Crystal record: ZnCd3STe3 (P3m1)

ZnCd3STe3 was built from MgCd3STe3 (P3m1; itself made from CdTe by substitution) by replacing Mg by Zn.

How was it computed?
Our DFT code relaxed the cell in HSE06, with our DFT code's soft PAW datasets, plane waves to 420 eV, Gaussian smearing of 0.02 eV. A copy was also relaxed with r2SCAN (our DFT code).

Computing times, on virtual CPUs of a shared AMD EPYC server
Method | k-points | One run
HSE06 (our DFT code) | 7×7×2 | 73 s on 4 CPUs
HSE06 (VASP) | 4×4×1 | not given
r2SCAN (our DFT code) | 7×7×2 | 67 s on 1 CPU
TASK (GPAW) | 7×7×2 | not given
PBE0+SOC (our DFT code) | 4×4×1 | 2.7 min on 4 CPUs
One run is the wall time to compute the 8-atom cell from scratch, at fixed geometry with those k-points, plus any analysis of its bands, orbitals and charges, which differs between methods. Semilocal runs correct the energies, forces and stresses of HSE06 (VASP) for a coarse k-mesh, and a single run's time leaves them out.

A machine-learned potential finds that this structure, once disturbed, distorts and gains at least 31 meV per atom. Spin-orbit coupling is left out of the properties listed below, though the crystal holds Te. The formation energy's elemental references include the S8 molecule.

Where are the atoms?
data_ZnCd3STe3
_symmetry_space_group_name_H-M 'P3m1'
_symmetry_Int_Tables_number 156
_cell_length_a 4.443
_cell_length_b 4.443
_cell_length_c 14.679
_cell_angle_alpha 90
_cell_angle_beta 90
_cell_angle_gamma 120
loop_
_atom_site_label
_atom_site_fract_x
_atom_site_fract_y
_atom_site_fract_z
Zn1 0.3333 0.6667 0.2352
S1 0 0 0.1974
Cd1 0 0 0.0246
Cd2 0 0 0.4899
Cd3 0.3333 0.6667 0.757
Te1 0.3333 0.6667 0.4154
Te2 0 0 0.6817
Te3 0.3333 0.6667 0.9488

What does the calculation predict?
Method | Band gap (eV) | Formation energy (eV/atom) | Volume per atom (Å³) | Harmonic-mean electron mass (m_e)
HSE06 | 0.89 | −0.566 | 31.36 | n/a
r2SCAN | 0.47 | −0.539 | 31.19 | 0.117

In HSE06 the gap is direct; the valence edge is mainly Te p. All-electron WC in the program FLEUR disagrees on the band gap, giving 0.00 eV. Local-orbital LDA in the program CP2K disagrees on the band gap, giving 0.00 eV.

What is known of its stability?
At 0 K, PBEsol in our DFT code finds no imaginary vibration at the zone centre, though the machine-learned potential MACE-MPA-0 finds a vibration that is very soft or unstable.